Relaxed structures: LiAc4HgGe2

The amount of Ba in LiAc4HgGe2 was varied, by putting it in place of one Ac atom (8-fold site) in cells of 32 and 8 atoms. In each cell the atoms and the lattice relaxed.

Ba substituting for Ac (8-fold site) in LiAc4HgGe2 (R-3m), 6.25% Ba, relaxed in r2SCAN:
{"group": "R3m", "cell": {"a": 11.19, "c": 27.553}, "sites": [["Ac", "3a", 0, 0, 0.3707], ["Ac", "3a", 0, 0, 0.628], ["Ac", "3a", 0, 0, 0.877], ["Ac", "9b", 0.0012, 0.5006, 0.8778], ["Ac", "9b", 0.1674, 0.3347, 0.9614], ["Ac", "9b", 0.1683, 0.3367, 0.4553], ["Ac", "9b", 0.1709, 0.3419, 0.7064], ["Ba", "3a", 0, 0, 0.1222], ["Ge", "3a", 0, 0, 0.2467], ["Ge", "3a", 0, 0, 0.7542], ["Ge", "9b", 0.1674, 0.3348, 0.5772], ["Ge", "9b", 0.1722, 0.3443, 0.0896], ["Hg", "3a", 0, 0, 0.9969], ["Hg", "9b", 0.1696, 0.3391, 0.3333], ["Li", "3a", 0, 0, 0.4973], ["Li", "9b", 0.0019, 0.5009, 0.5013]]}

Ba substituting for Ac (8-fold site) in LiAc4HgGe2 (R-3m), 6.25% Ba, relaxed in PBEsol:
{"group": "R3m", "cell": {"a": 11.009, "c": 27.061}, "sites": [["Ac", "3a", 0, 0, 0.1251], ["Ac", "3a", 0, 0, 0.3741], ["Ac", "3a", 0, 0, 0.6294], ["Ac", "9b", 0.0001, 0.5001, 0.1223], ["Ac", "9b", 0.0015, 0.5008, 0.3724], ["Ac", "9b", 0.0034, 0.5017, 0.8769], ["Ac", "9b", 0.0074, 0.5037, 0.6258], ["Ba", "3a", 0, 0, 0.8786], ["Ge", "3a", 0, 0, 0.2483], ["Ge", "3a", 0, 0, 0.7542], ["Ge", "9b", 0.003, 0.5015, 0.7543], ["Ge", "9b", 0.0106, 0.5053, 0.2446], ["Hg", "3a", 0, 0, 0.0047], ["Hg", "9b", 0.006, 0.503, 0.9993], ["Li", "3a", 0, 0, 0.5042], ["Li", "9b", 0.0028, 0.5014, 0.4983]]}

Ba substituting for Ac (8-fold site) in LiAc4HgGe2 (R-3m), 25% Ba, relaxed in r2SCAN:
8
Lattice="0 2.8101 4.8672 0 2.8101 -4.8672 -9.2368 -2.8101 1.6224" pbc="T T T"
Ac -1.154 2.81 -1.622
Ge -6.857 0 0
Ba -3.408 0 0
Hg -9.14 2.81 1.622
Ac -5.794 2.81 1.622
Ge -2.38 2.81 1.622
Ac -8.144 0 3.245
Li -4.69 0 3.245

Ba substituting for Ac (8-fold site) in LiAc4HgGe2 (R-3m), 25% Ba, relaxed in PBEsol:
8
Lattice="0 2.763 4.7856 0 2.763 -4.7856 -9.0745 -2.763 1.5952" pbc="T T T"
Ac -1.133 2.763 -1.595
Ge -6.751 0 0
Ba -3.361 0 0
Hg -8.999 2.763 1.595
Ac -5.692 2.763 1.595
Ge -2.331 2.763 1.595
Ac -7.985 0 3.19
Li -4.583 0 3.19
